Relaxed structures: RuP4

In RuP4, a fraction x of the P atoms was replaced by As. Every composition used one cell of 15 atoms with 12 of these sites, and the atoms and the lattice relaxed.

RuP4 (P-1), relaxed in HSE06:
{"group": "P-1", "cell": {"a": 4.705, "b": 7.139, "c": 7.507, "alpha": 111.18, "beta": 90.37, "gamma": 100.39}, "sites": [["P", "2i", 0.1782, 0.1615, 0.7856], ["P", "2i", 0.2051, 0.7036, 0.8746], ["P", "2i", 0.2726, 0.428, 0.4515], ["P", "2i", 0.3416, 0.9141, 0.563], ["P", "2i", 0.3919, 0.1692, 0.232], ["P", "2i", 0.4023, 0.6318, 0.0985], ["Ru", "1a", 0, 0, 0], ["Ru", "2i", 0.0587, 0.6267, 0.3288]]}

RuP4 (P-1), relaxed in r2SCAN+D3(BJ)-ATM:
{"group": "P-1", "cell": {"a": 4.715, "b": 7.146, "c": 7.522, "alpha": 111.1, "beta": 90.37, "gamma": 100.51}, "sites": [["P", "2i", 0.1781, 0.1617, 0.7848], ["P", "2i", 0.2057, 0.7041, 0.8759], ["P", "2i", 0.2731, 0.427, 0.4508], ["P", "2i", 0.3407, 0.9141, 0.5624], ["P", "2i", 0.3915, 0.1686, 0.2316], ["P", "2i", 0.4017, 0.6317, 0.0993], ["Ru", "1a", 0, 0, 0], ["Ru", "2i", 0.0587, 0.6266, 0.3288]]}

RuP4 (P-1), relaxed in CAM-B3LYP:
{"group": "P-1", "cell": {"a": 4.747, "b": 7.188, "c": 7.56, "alpha": 111.07, "beta": 90.37, "gamma": 100.42}, "sites": [["P", "2i", 0.1832, 0.1614, 0.7854], ["P", "2i", 0.2088, 0.7039, 0.8748], ["P", "2i", 0.2751, 0.4281, 0.4505], ["P", "2i", 0.3438, 0.9157, 0.5643], ["P", "2i", 0.3931, 0.1711, 0.234], ["P", "2i", 0.4036, 0.6316, 0.0965], ["Ru", "1a", 0, 0, 0], ["Ru", "2i", 0.0576, 0.6263, 0.3295]]}

Ru3As2P10 (P1), relaxed in PBEsol:
15
Lattice="4.7331 0.004 0.0056 -1.2993 7.1097 0.0028 -0.0402 -2.7879 7.0712" pbc="T T T"
P 1.064 4.22 0.722
As 3.374 1.758 0.869
P 2.817 5.351 1.507
P 1.572 0.513 1.669
Ru -0.547 3.537 2.31
P 3.04 -0.553 3.064
P 0.706 1.792 3.203
P 2.692 2.546 3.864
As 0.409 4.94 4.006
Ru 3.935 0.811 4.747
P 1.824 3.706 5.484
P 0.541 -0.998 5.608
P 0.028 2.546 6.194
P 2.267 0.167 6.32
Ru -1.305 4.267 7.063

Ru3As2P10 (P1), relaxed in r2SCAN:
15
Lattice="4.7694 0.0003 0.0031 -1.315 7.1492 0.0081 -0.0419 -2.7983 7.1108" pbc="T T T"
P 1.071 4.244 0.719
As 3.39 1.765 0.87
P 2.812 5.381 1.523
P 1.589 0.526 1.685
Ru -0.557 3.552 2.332
P 3.052 -0.564 3.079
P 0.718 1.803 3.214
P 2.698 2.557 3.898
As 0.408 4.971 4.033
Ru 3.964 0.819 4.766
P 1.83 3.728 5.508
P 0.566 -1.003 5.631
P 0.036 2.57 6.239
P 2.28 0.163 6.367
Ru -1.325 4.297 7.11

Ru3As2P10 (P1), relaxed in r2SCAN+D3(BJ)-ATM:
15
Lattice="4.7529 0.0005 0.0033 -1.31 7.1249 0.0084 -0.0416 -2.7885 7.0861" pbc="T T T"
P 1.068 4.229 0.718
As 3.379 1.759 0.867
P 2.805 5.362 1.519
P 1.585 0.521 1.679
Ru -0.555 3.541 2.322
P 3.044 -0.563 3.068
P 0.717 1.796 3.204
P 2.688 2.551 3.884
As 0.406 4.955 4.019
Ru 3.95 0.816 4.751
P 1.822 3.718 5.49
P 0.561 -0.998 5.612
P 0.035 2.561 6.217
P 2.272 0.165 6.344
Ru -1.32 4.283 7.086

Ru3As7P5 (P1), relaxed in PBEsol:
15
Lattice="4.8819 -0.0118 0.006 -1.3639 7.3233 -0.0054 -0.0317 -2.8779 7.2626" pbc="T T T"
Ru 0.04 0.008 0.038
P 1.102 4.255 0.75
As 3.494 1.809 0.906
As 2.938 5.468 1.54
P 1.617 0.554 1.615
Ru -0.537 3.633 2.412
As 3.031 -0.603 3.195
As 0.748 1.815 3.311
P 2.856 2.611 3.962
P 0.344 5.027 4.026
Ru 3.981 0.839 4.922
As 1.867 3.926 5.555
As 0.557 -1.069 5.705
As -0.026 2.604 6.394
P 2.389 0.158 6.511

Ru3As7P5 (P1), relaxed in r2SCAN+D3(BJ)-ATM:
15
Lattice="4.9013 -0.0153 0.0028 -1.3746 7.3336 0.0028 -0.0345 -2.8743 7.2758" pbc="T T T"
Ru 0.043 0.008 0.04
P 1.112 4.267 0.741
As 3.495 1.808 0.903
P 1.625 0.56 1.628
As 2.928 5.476 1.554
Ru -0.551 3.639 2.429
As 3.039 -0.61 3.195
As 0.754 1.822 3.308
P 2.846 2.615 3.981
P 0.345 5.042 4.044
Ru 3.996 0.846 4.927
As 1.863 3.929 5.562
As 0.577 -1.068 5.713
As -0.02 2.616 6.413
P 2.393 0.159 6.53

Ru3As7P5 (P1), relaxed in CAM-B3LYP:
15
Lattice="4.9306 -0.0102 -0.0006 -1.3751 7.3731 0.0078 -0.0429 -2.8864 7.3141" pbc="T T T"
Ru 0.037 0.008 0.035
P 1.137 4.31 0.716
As 3.505 1.822 0.916
As 2.926 5.52 1.559
P 1.647 0.578 1.667
Ru -0.567 3.656 2.446
As 3.049 -0.619 3.196
As 0.757 1.847 3.321
P 2.842 2.622 4.003
P 0.371 5.085 4.094
Ru 4.036 0.854 4.939
As 1.868 3.934 5.577
As 0.602 -1.076 5.749
As -0.01 2.64 6.435
P 2.388 0.153 6.595

Ru3As10P2 (P-1), relaxed in PBEsol:
{"group": "P-1", "cell": {"a": 4.965, "b": 7.553, "c": 7.957, "alpha": 111.07, "beta": 91.09, "gamma": 100.81}, "sites": [["As", "2i", 0.1505, 0.1609, 0.7847], ["As", "2i", 0.2003, 0.7078, 0.8723], ["As", "2i", 0.2605, 0.4201, 0.4496], ["As", "2i", 0.338, 0.9047, 0.5632], ["As", "2i", 0.3962, 0.6302, 0.1095], ["P", "2i", 0.3785, 0.1629, 0.2207], ["Ru", "1a", 0, 0, 0], ["Ru", "2i", 0.0601, 0.6216, 0.3296]]}

Ru3As10P2 (P-1), relaxed in r2SCAN:
{"group": "P-1", "cell": {"a": 4.999, "b": 7.597, "c": 7.996, "alpha": 111.0, "beta": 91.03, "gamma": 100.87}, "sites": [["As", "2i", 0.1559, 0.1605, 0.7843], ["As", "2i", 0.2032, 0.7081, 0.8731], ["As", "2i", 0.2626, 0.4208, 0.4485], ["As", "2i", 0.3388, 0.9057, 0.5632], ["As", "2i", 0.3966, 0.63, 0.1078], ["P", "2i", 0.3798, 0.1649, 0.2228], ["Ru", "1a", 0, 0, 0], ["Ru", "2i", 0.0599, 0.6217, 0.3305]]}

Ru3As10P2 (P-1), relaxed in r2SCAN+D3(BJ)-ATM:
{"group": "P-1", "cell": {"a": 4.982, "b": 7.569, "c": 7.967, "alpha": 110.99, "beta": 91.04, "gamma": 100.87}, "sites": [["As", "2i", 0.1553, 0.1606, 0.7842], ["As", "2i", 0.203, 0.7081, 0.873], ["As", "2i", 0.2627, 0.4203, 0.4486], ["As", "2i", 0.3386, 0.9058, 0.5632], ["As", "2i", 0.3967, 0.6299, 0.1079], ["P", "2i", 0.38, 0.1643, 0.2226], ["Ru", "1a", 0, 0, 0], ["Ru", "2i", 0.0598, 0.6217, 0.3303]]}

RuAs4 (P-1), relaxed in HSE06:
{"group": "P-1", "cell": {"a": 5.037, "b": 7.581, "c": 8.046, "alpha": 110.65, "beta": 90.58, "gamma": 100.71}, "sites": [["As", "2i", 0.1581, 0.1623, 0.7867], ["As", "2i", 0.1885, 0.7029, 0.8745], ["As", "2i", 0.2623, 0.4276, 0.4544], ["As", "2i", 0.3305, 0.9081, 0.5586], ["As", "2i", 0.3869, 0.1633, 0.2249], ["As", "2i", 0.3973, 0.6306, 0.1063], ["Ru", "1a", 0, 0, 0], ["Ru", "2i", 0.0603, 0.6225, 0.3284]]}

RuAs4 (P-1), relaxed in r2SCAN:
{"group": "P-1", "cell": {"a": 5.067, "b": 7.607, "c": 8.086, "alpha": 110.53, "beta": 90.61, "gamma": 100.81}, "sites": [["As", "2i", 0.1585, 0.1626, 0.7861], ["As", "2i", 0.1891, 0.7034, 0.8758], ["As", "2i", 0.2622, 0.4266, 0.4538], ["As", "2i", 0.3295, 0.9079, 0.5578], ["As", "2i", 0.386, 0.1628, 0.2242], ["As", "2i", 0.3962, 0.6303, 0.1074], ["Ru", "1a", 0, 0, 0], ["Ru", "2i", 0.0603, 0.6221, 0.3286]]}

RuAs4 (P-1), relaxed in r2SCAN+D3(BJ)-ATM:
{"group": "P-1", "cell": {"a": 5.05, "b": 7.577, "c": 8.058, "alpha": 110.52, "beta": 90.62, "gamma": 100.81}, "sites": [["As", "2i", 0.1578, 0.1627, 0.7861], ["As", "2i", 0.1889, 0.7033, 0.8757], ["As", "2i", 0.2623, 0.4262, 0.4539], ["As", "2i", 0.329, 0.908, 0.5578], ["As", "2i", 0.3863, 0.1622, 0.2241], ["As", "2i", 0.3963, 0.6302, 0.1076], ["Ru", "1a", 0, 0, 0], ["Ru", "2i", 0.0603, 0.6222, 0.3284]]}
